Mn2Ni3 (I4/mmm)

Mn2Ni3 was built from Mn2Au3 (I4/mmm) by replacing Au by Ni.

How was it computed?
We optimised the atoms and lattice with plane-wave r2SCAN in VASP, keeping the symmetry. We then ran BEEF-vdW (VASP) on the result. For comparison we relaxed it with PBEsol (VASP) and the machine-learned potential MACE-MPA-0.

Computing times, on virtual CPUs of a shared Intel Xeon server
Method | k-points | One run
r2SCAN (VASP) | 10×10×10 | not given
PBEsol (VASP) | 10×10×10 | not given
BEEF-vdW (VASP) | 10×10×10 | not given
MACE-MPA-0 | n/a | under 1 s on 1 CPU
PBEsol+DMFT (w2dynamics) | 14×14×14 | 19 min on 8 CPUs
One run is the wall time to compute the 5-atom cell from scratch, at fixed geometry with those k-points, plus any analysis of its bands, orbitals and charges, which differs between methods. DMFT's k-points and times are for primitive cells, which can have fewer atoms, and one run covers its bands and all the iterations of its loop.

r2SCAN tends to overstate a metal's moments. The formation energy's elemental references include antiferromagnetic fcc Mn. BEEF-vdW is a GGA with nonlocal correlation for dispersion forces, fitted with surface chemistry in mind. The density of states is a broadened average over interpolated bands, and can be 20% or more from the value at the Fermi level itself. Bulk Mn2Ni3 was computed with parallel spins. At its relaxed geometry under PBEsol, the lower of two antiparallel starts ends about 35 meV per magnetic atom lower, so the moment, gap and stability given are not the ground state's. That test may not hold for r2SCAN, which finds much larger moments.

Where are the atoms?
The crystal is tetragonal, I4/mmm (No. 139), with a = 2.881 Å, c = 14.476 Å. Its sites are Mn 4e (0, 0, 0.3974); Ni 2a (0, 0, 0), 4e (0, 0, 0.2003).

What does the calculation predict?
Method | Formation energy (eV/atom) | Spin moment per atom (μB) | Volume per atom (Å³) | Density of states at E_F (states/eV per atom)
r2SCAN | −0.207 | 1.99 | 12.01 | 0.66
PBEsol | 0.042 | 1.55 | 11.30 | 1.22
MACE-MPA-0 | −0.036 | n/a | 12.09 | n/a
BEEF-vdW | n/a | 1.81 | n/a | 0.88

It has no band gap in r2SCAN, and the states at the Fermi level are mainly Ni d. Dynamical mean-field theory (PBEsol+DMFT in w2dynamics; U = 6 eV and J = 0.76 eV on Mn d; U = 8.5 eV and J = 0.93 eV on Ni d) describes the paramagnet at 600 K. Such results depend on U and J. The paramagnet is a bad metal, in which d electrons of Mn scatter too strongly to form quasiparticles, so it has no mass enhancement. It has unscreened d moments of up to 3.6 μB.

What is known of its stability?
At 0 K, MACE-MPA-0 finds almost no stiffness against one strain.